Crystal record: VCoSi (Pnma)

The starting structure is Materials Project mp-21371.

VASP relaxed the atoms and the lattice in PBE, with PBE PAW potentials (Si, V_pv, Co), a 520 eV cutoff, Gaussian smearing of 0.1 eV and 5×8×4 k-points along the computed cell's own vectors. The spins are collinear and spin–orbit coupling is left out, so no moment has an orbital part. An atom's moment is the part within a sphere round it, so the atoms' moments needn't add up to the cell's.

Computing times, on virtual CPUs of a shared server
Method | k-points | Work | Runs | Total CPU time
PBE (VASP) | 5×8×4 | 1 cell of 12 atoms, relaxed | 6 | 3 h
A total includes any relaxation, mostly from another method's geometry, and further runs for band edges, spin states, other properties or references, whose cells and meshes can differ.

The PBE formation energy is against the pure elements, each relaxed by the same method, and has no fitted corrections. In a test on known compounds, such values lay typically 0.05 eV per atom from measured enthalpies, and over 0.18 in one case of ten. It doesn't show whether the crystal is stable against other compounds.

The crystal is orthorhombic, Pnma (No. 62), with a = 5.961 Å, b = 3.551 Å, c = 6.828 Å. These and the sites are of the conventional cell, and the computed one has 12 atoms.

Element | Site | Position | Spin moment in PBE (μB)
Si | 4c | 0.2330, 3/4, 0.3761 | 0.00
V | 4c | 0.0251, 1/4, 0.1779 | 0.00
Co | 4c | 0.1428, 1/4, 0.5610 | 0.00

Property | Method and value
Net spin moment of the 12-atom cell | PBE gives 0.00 μB
Formation energy | PBE gives −0.599 eV/atom
Volume | PBE gives 12.04 Å³ per atom

In PBE the state given has no atom with a moment of 0.1 μB or more, and no gap or one of under 0.1 eV. Its spins started with sizes of 2.5 μB on V and 2.5 μB on Co. The crystal was first relaxed from a start with parallel spins, and two other patterns of signs were then tried at that geometry. Both ended with much the same moments as the first. An order that wasn't tried may lie lower. The relaxation kept the symmetry of the atoms and their starting spins. Any distortions of under 0.02 Å were then averaged out.

The measured lattice constant a is 5.9536 Å at 293 K (Crystallography Open Database entry 8102916, 2005), while PBE gives 5.961 Å. The measured lattice constant b is 3.5964 Å at 293 K (Crystallography Open Database entry 8102916, 2005), while PBE gives 3.551 Å. The measured lattice constant c is 6.856 Å at 293 K (Crystallography Open Database entry 8102916, 2005), while PBE gives 6.828 Å.